Relaxed structures: InGaP2

In InGaP2, every In atom was replaced by Al or Y. Each began in the structure of InGaP2, and the atoms and the lattice relaxed within its symmetry.

YGaP2 (P3m1), unstable to distortion according to a learned potential, relaxed in PBEsol:
{"group": "P3m1", "cell": {"a": 4.074, "c": 6.997}, "sites": [["Ga", "1a", 0, 0, 0.0037], ["P", "1a", 0, 0, 0.3413], ["P", "1b", "1/3", "2/3", 0.9002], ["Y", "1b", "1/3", "2/3", 0.5047]]}

YGaP2 (P3m1), held on the lattice of InGaP2, relaxed in PBEsol:
{"group": "P3m1", "cell": {"a": 3.987, "c": 6.594}, "sites": [["Ga", "1a", 0, 0, 0.9962], ["P", "1a", 0, 0, 0.3418], ["P", "1b", "1/3", "2/3", 0.9065], ["Y", "1b", "1/3", "2/3", 0.5055]]}
